Relaxed structures: BaPtZn

In BaPtZn, one Ba atom in 8 was replaced by Rb, Sr or La. All runs used one cell of 24 atoms, in which the atoms and the lattice relaxed.

BaPtZn (P63/mmc), relaxed in r2SCAN (our DFT code):
{"group": "P6_3/mmc", "cell": {"a": 4.43, "c": 9.204}, "sites": [["Ba", "2a", 0, 0, 0], ["Pt", "2c", "1/3", "2/3", 0.25], ["Zn", "2d", "1/3", "2/3", 0.75]]}

BaPtZn (P63/mmc), relaxed in vdW-DF3-opt1 (Quantum ESPRESSO):
{"group": "P6_3/mmc", "cell": {"a": 4.411, "c": 8.978}, "sites": [["Ba", "2a", 0, 0, 0], ["Pt", "2c", "1/3", "2/3", 0.25], ["Zn", "2d", "1/3", "2/3", 0.75]]}

BaPtZn (P63/mmc), relaxed in r2SCAN+SOC (our DFT code):
{"group": "P6_3/mmc", "cell": {"a": 4.422, "c": 9.211}, "sites": [["Ba", "2a", 0, 0, 0], ["Pt", "2d", "1/3", "2/3", 0.75], ["Zn", "2c", "1/3", "2/3", 0.25]]}

BaPtZn (P63/mmc), relaxed in HSE06 (our DFT code):
{"group": "P6_3/mmc", "cell": {"a": 4.47, "c": 9.182}, "sites": [["Ba", "2a", 0, 0, 0], ["Pt", "2c", "1/3", "2/3", 0.25], ["Zn", "2d", "1/3", "2/3", 0.75]]}

Rb substituting for Ba in BaPtZn (P63/mmc), 1 in 8, relaxed in r2SCAN (our DFT code):
{"group": "P-3m1", "cell": {"a": 8.825, "c": 9.299}, "sites": [["Ba", "1b", 0, 0, 0.5], ["Ba", "3e", 0, 0.5, 0], ["Ba", "3f", 0, 0.5, 0.5], ["Pt", "2d", "1/3", "2/3", 0.7537], ["Pt", "6i", 0.1683, 0.3366, 0.259], ["Rb", "1a", 0, 0, 0], ["Zn", "2d", "1/3", "2/3", 0.2515], ["Zn", "6i", 0.1658, 0.3316, 0.7492]]}

Rb substituting for Ba in BaPtZn (P63/mmc), 1 in 8, relaxed in PBEsol (our DFT code):
{"group": "P-3m1", "cell": {"a": 8.766, "c": 9.076}, "sites": [["Ba", "1b", 0, 0, 0.5], ["Ba", "3e", 0, 0.5, 0], ["Ba", "3f", 0, 0.5, 0.5], ["Pt", "2d", "1/3", "2/3", 0.7541], ["Pt", "6i", 0.1683, 0.3367, 0.2596], ["Rb", "1a", 0, 0, 0], ["Zn", "2d", "1/3", "2/3", 0.2516], ["Zn", "6i", 0.1657, 0.3315, 0.7489]]}

Rb substituting for Ba in BaPtZn (P63/mmc), 1 in 8, relaxed in vdW-DF3-opt1 (Quantum ESPRESSO):
{"group": "P-3m1", "cell": {"a": 8.79, "c": 9.065}, "sites": [["Ba", "1b", 0, 0, 0.5], ["Ba", "3e", 0, 0.5, 0], ["Ba", "3f", 0, 0.5, 0.5], ["Pt", "2d", "1/3", "2/3", 0.7533], ["Pt", "6i", 0.1683, 0.3367, 0.259], ["Rb", "1a", 0, 0, 0], ["Zn", "2d", "1/3", "2/3", 0.2513], ["Zn", "6i", 0.1657, 0.3314, 0.7494]]}

Rb substituting for Ba in BaPtZn (P63/mmc), 1 in 8, relaxed in r2SCAN+SOC (our DFT code):
{"group": "P-3m1", "cell": {"a": 8.807, "c": 9.317}, "sites": [["Ba", "1b", 0, 0, 0.5], ["Ba", "3e", 0, 0.5, 0], ["Ba", "3f", 0, 0.5, 0.5], ["Pt", "2d", "1/3", "2/3", 0.7539], ["Pt", "6i", 0.1683, 0.3365, 0.2588], ["Rb", "1a", 0, 0, 0], ["Zn", "2d", "1/3", "2/3", 0.2516], ["Zn", "6i", 0.1658, 0.3316, 0.7491]]}

Rb substituting for Ba in BaPtZn (P63/mmc), 1 in 8, relaxed in HSE06 (our DFT code):
{"group": "P-3m1", "cell": {"a": 8.91, "c": 9.279}, "sites": [["Ba", "1b", 0, 0, 0.5], ["Ba", "3e", 0, 0.5, 0], ["Ba", "3f", 0, 0.5, 0.5], ["Pt", "2d", "1/3", "2/3", 0.7542], ["Pt", "6i", 0.1686, 0.3372, 0.26], ["Rb", "1a", 0, 0, 0], ["Zn", "2d", "1/3", "2/3", 0.2518], ["Zn", "6i", 0.1658, 0.3315, 0.7487]]}

Sr substituting for Ba in BaPtZn (P63/mmc), 1 in 8, relaxed in r2SCAN (our DFT code):
{"group": "P-3m1", "cell": {"a": 8.839, "c": 9.137}, "sites": [["Ba", "1b", 0, 0, 0.5], ["Ba", "3e", 0, 0.5, 0], ["Ba", "3f", 0, 0.5, 0.5], ["Pt", "2d", "1/3", "2/3", 0.7505], ["Pt", "6i", 0.166, 0.332, 0.2466], ["Sr", "1a", 0, 0, 0], ["Zn", "2d", "1/3", "2/3", 0.2492], ["Zn", "6i", 0.1657, 0.3314, 0.754]]}

Sr substituting for Ba in BaPtZn (P63/mmc), 1 in 8, relaxed in PBEsol (our DFT code):
{"group": "P-3m1", "cell": {"a": 8.78, "c": 8.923}, "sites": [["Ba", "1b", 0, 0, 0.5], ["Ba", "3e", 0, 0.5, 0], ["Ba", "3f", 0, 0.5, 0.5], ["Pt", "2d", "1/3", "2/3", 0.7505], ["Pt", "6i", 0.1661, 0.3323, 0.2469], ["Sr", "1a", 0, 0, 0], ["Zn", "2d", "1/3", "2/3", 0.2492], ["Zn", "6i", 0.1658, 0.3316, 0.754]]}

Sr substituting for Ba in BaPtZn (P63/mmc), 1 in 8, relaxed in vdW-DF3-opt1 (Quantum ESPRESSO):
{"group": "P-3m1", "cell": {"a": 8.805, "c": 8.904}, "sites": [["Ba", "1b", 0, 0, 0.5], ["Ba", "3e", 0, 0.5, 0], ["Ba", "3f", 0, 0.5, 0.5], ["Pt", "2d", "1/3", "2/3", 0.7503], ["Pt", "6i", 0.166, 0.332, 0.2465], ["Sr", "1a", 0, 0, 0], ["Zn", "2d", "1/3", "2/3", 0.249], ["Zn", "6i", 0.1657, 0.3315, 0.7545]]}

Sr substituting for Ba in BaPtZn (P63/mmc), 1 in 8, relaxed in r2SCAN+SOC (our DFT code):
{"group": "P-3m1", "cell": {"a": 8.824, "c": 9.146}, "sites": [["Ba", "1b", 0, 0, 0.5], ["Ba", "3e", 0, 0.5, 0], ["Ba", "3f", 0, 0.5, 0.5], ["Pt", "2d", "1/3", "2/3", 0.7503], ["Pt", "6i", 0.166, 0.332, 0.2467], ["Sr", "1a", 0, 0, 0], ["Zn", "2d", "1/3", "2/3", 0.2492], ["Zn", "6i", 0.1657, 0.3314, 0.754]]}

Sr substituting for Ba in BaPtZn (P63/mmc), 1 in 8, relaxed in HSE06 (our DFT code):
{"group": "P-3m1", "cell": {"a": 8.922, "c": 9.113}, "sites": [["Ba", "1b", 0, 0, 0.5], ["Ba", "3e", 0, 0.5, 0], ["Ba", "3f", 0, 0.5, 0.5], ["Pt", "2d", "1/3", "2/3", 0.7505], ["Pt", "6i", 0.1661, 0.3321, 0.2467], ["Sr", "1a", 0, 0, 0], ["Zn", "2d", "1/3", "2/3", 0.2488], ["Zn", "6i", 0.1657, 0.3315, 0.7539]]}

La substituting for Ba in BaPtZn (P63/mmc), 1 in 8, relaxed in r2SCAN (our DFT code):
{"group": "P-3m1", "cell": {"a": 8.867, "c": 9.024}, "sites": [["Ba", "1b", 0, 0, 0.5], ["Ba", "3e", 0, 0.5, 0], ["Ba", "3f", 0, 0.5, 0.5], ["La", "1a", 0, 0, 0], ["Pt", "2d", "1/3", "2/3", 0.746], ["Pt", "6i", 0.163, 0.3261, 0.2346], ["Zn", "2d", "1/3", "2/3", 0.248], ["Zn", "6i", 0.1668, 0.3336, 0.7562]]}

La substituting for Ba in BaPtZn (P63/mmc), 1 in 8, relaxed in PBEsol (our DFT code):
{"group": "P-3m1", "cell": {"a": 8.809, "c": 8.791}, "sites": [["Ba", "1b", 0, 0, 0.5], ["Ba", "3e", 0, 0.5, 0], ["Ba", "3f", 0, 0.5, 0.5], ["La", "1a", 0, 0, 0], ["Pt", "2d", "1/3", "2/3", 0.7456], ["Pt", "6i", 0.1632, 0.3264, 0.234], ["Zn", "2d", "1/3", "2/3", 0.2478], ["Zn", "6i", 0.1669, 0.3338, 0.7568]]}

La substituting for Ba in BaPtZn (P63/mmc), 1 in 8, relaxed in vdW-DF3-opt1 (Quantum ESPRESSO):
{"group": "P-3m1", "cell": {"a": 8.834, "c": 8.787}, "sites": [["Ba", "1b", 0, 0, 0.5], ["Ba", "3e", 0, 0.5, 0], ["Ba", "3f", 0, 0.5, 0.5], ["La", "1a", 0, 0, 0], ["Pt", "2d", "1/3", "2/3", 0.7462], ["Pt", "6i", 0.1631, 0.3263, 0.235], ["Zn", "2d", "1/3", "2/3", 0.2486], ["Zn", "6i", 0.1669, 0.3338, 0.7568]]}

La substituting for Ba in BaPtZn (P63/mmc), 1 in 8, relaxed in r2SCAN+SOC (our DFT code):
{"group": "P-3m1", "cell": {"a": 8.853, "c": 9.023}, "sites": [["Ba", "1b", 0, 0, 0.5], ["Ba", "3e", 0, 0.5, 0], ["Ba", "3f", 0, 0.5, 0.5], ["La", "1a", 0, 0, 0], ["Pt", "2d", "1/3", "2/3", 0.7461], ["Pt", "6i", 0.1631, 0.3262, 0.2349], ["Zn", "2d", "1/3", "2/3", 0.2476], ["Zn", "6i", 0.1668, 0.3336, 0.7562]]}

La substituting for Ba in BaPtZn (P63/mmc), 1 in 8, relaxed in HSE06 (our DFT code):
{"group": "P-3m1", "cell": {"a": 8.945, "c": 9.0}, "sites": [["Ba", "1b", 0, 0, 0.5], ["Ba", "3e", 0, 0.5, 0], ["Ba", "3f", 0, 0.5, 0.5], ["La", "1a", 0, 0, 0], ["Pt", "2d", "1/3", "2/3", 0.7455], ["Pt", "6i", 0.1627, 0.3254, 0.2334], ["Zn", "2d", "1/3", "2/3", 0.2471], ["Zn", "6i", 0.1669, 0.3338, 0.7569]]}
